Monoclinic Pd8HgGe2 from first principles

Pd8HgGe2 was modelled from Pd8AuGe2 (C2/m) by replacing Au by Hg.

Method
The geometry is from r2SCAN (VASP, 500 eV cutoff) under symmetry constraints. Single-point runs followed with the hybrid HSE06 (VASP). Values from PBEsol (VASP) and the machine-learned potential MACE-MPA-0 follow a separate relaxation.

Computing times, on virtual CPUs of a shared Intel Xeon server
Method | k-points | One run
r2SCAN (VASP) | 9×6×9 | 3.8 min on 16 CPUs
PBEsol (VASP) | 9×6×9 | 3.5 min on 8 CPUs
HSE06 (VASP) | 8×6×8 | 5.2 h on 16 CPUs
MACE-MPA-0 | n/a | under 1 s on 1 CPU
One run is the wall time to compute the 11-atom cell from scratch, at fixed geometry with those k-points, plus any analysis of its bands, orbitals and charges, which differs between methods. HSE06 (VASP) takes its exact exchange from every second k-point along each axis.

HSE06 tends to make a metal's bands too wide and its moments too large, so a GGA is often nearer to measurement. The density of states is a broadened average over interpolated bands, and can be 20% or more from the value at the Fermi level itself.

Structure
The crystal is monoclinic (C2/m). Its primitive cell in fractional coordinates:
a, b, c = 3.979, 6.466, 7.503 Å; α, β, γ = 111.2°, 105.38°, 90°
Ge 0.302 0.3188 0.6041
Ge 0.698 0.6812 0.3959
Pd 0.0989 0.4787 0.1977
Pd 0.9011 0.5213 0.8023
Pd 0.1778 0.9404 0.3556
Pd 0.8222 0.0596 0.6444
Pd 0.3215 0.7252 0.643
Pd 0.6785 0.2748 0.357
Pd 0.4639 0.2669 0.9278
Pd 0.5361 0.7331 0.0722
Hg 0 0 0

Properties
Property | r2SCAN | HSE06 | PBEsol | MACE-MPA-0
Formation energy (eV/atom) | −0.349 | n/a | −0.370 | −0.350
Volume per atom (Å³) | 15.68 | n/a | 15.18 | 16.04
Bulk modulus (GPa) | n/a | n/a | n/a | 121
Density of states within 0.4 eV of E_F (states/eV per atom) | 0.39 | 0.29 | 0.42 | n/a

It has no band gap in r2SCAN, and the states at the Fermi level are mainly Pd d. It has none in HSE06 either.

Stability
At 0 K, MACE-MPA-0 finds no imaginary vibration in a supercell of 44 atoms.